Relaxed structures: ZrOS

In ZrOS, every Zr atom was replaced by Sn or Hf. Each began in the structure of ZrOS, and the atoms and the lattice relaxed within its symmetry.

HfOS (P213), relaxed in PBE (VASP):
{"group": "P2_13", "cell": {"a": 5.695}, "sites": [["Hf", "4a", 0.1797, 0.1797, 0.1797], ["O", "4a", 0.0949, 0.9051, 0.4051], ["S", "4a", 0.081, 0.419, 0.581]]}
